Relaxed structures: CuO2

In CuO2, every Cu atom was replaced by Fe, Ni, Ag or Au. Each began in the structure of CuO2, and the atoms and the lattice relaxed within its symmetry.

FeO2 (Fd-3m), spin-polarized, unstable to distortion according to a learned potential, relaxed in PBE (GPAW):
{"group": "Fd-3m", "origin": 2, "cell": {"a": 8.01}, "sites": [["Fe", "16c", 0, 0, 0], ["O", "32e", 0.0132, 0.0132, 0.2368]]}

NiO2 (Fd-3m), relaxed in PBE (GPAW):
{"group": "Fd-3m", "origin": 2, "cell": {"a": 7.979}, "sites": [["Ni", "16c", 0, 0, 0], ["O", "32e", 0.0145, 0.0145, 0.2355]]}
